Crystal record: HfWV2S8 (P2/m)

HfWV2S8 was modelled from HfNbV2O8 (P2/m; itself made from VO2 by substitution) by replacing O by S, then replacing Nb by W.

Method
LDA: plane-wave DFT (VASP), gave the structure
MACE-MPA-0: machine-learned potential, relaxed for itself

Computing times, on virtual CPUs of a shared server
Method | k-points | Work | Runs | Total CPU time
LDA (VASP) | 5×10×3 | 5 cells of 12 atoms, relaxed | 47 | 8.7 h
r2SCAN (VASP) | 5×10×3 | 5 cells of 12 atoms, fixed geometry | 16 | 2.8 h
This crystal was computed as one of a series. A total includes any relaxation, mostly from another method's geometry, and further runs for band edges, spin states, other properties or references, whose cells and meshes can differ.

A machine-learned potential finds that this structure, once disturbed, distorts and gains at least 14 meV per atom. The density of states is a broadened average over interpolated bands, and can be 20% or more from the value at the Fermi level itself. The formation energy's elemental references include the S8 molecule.

Properties
Method | Formation energy (eV/atom) | Volume per atom (Å³) | Bulk modulus (GPa) | Density of states within 0.4 eV of E_F (states/eV per atom)
LDA | −1.000 | 16.93 | n/a | 0.65
MACE-MPA-0 | −0.792 | 18.04 | 61 | n/a

It has no band gap in LDA.

Stability
At 0 K, MACE-MPA-0 finds it unstable, with imaginary vibration in a supercell of 24 atoms (down to 118i cm⁻¹).

Structure
Monoclinic, P2/m (No. 10), with a = 5.987 Å, b = 3.221 Å, c = 10.534 Å, β = 90.0°
S 2m (0.333, 0, 0.1354), 2n (0.846, 1/2, 0.1116), 2m (0.344, 0, 0.6495), 2n (0.136, 1/2, 0.3786)
V 2m (0.001, 0, 0.2436)
W 1e (1/2, 1/2, 0)
Hf 1h (1/2, 1/2, 1/2)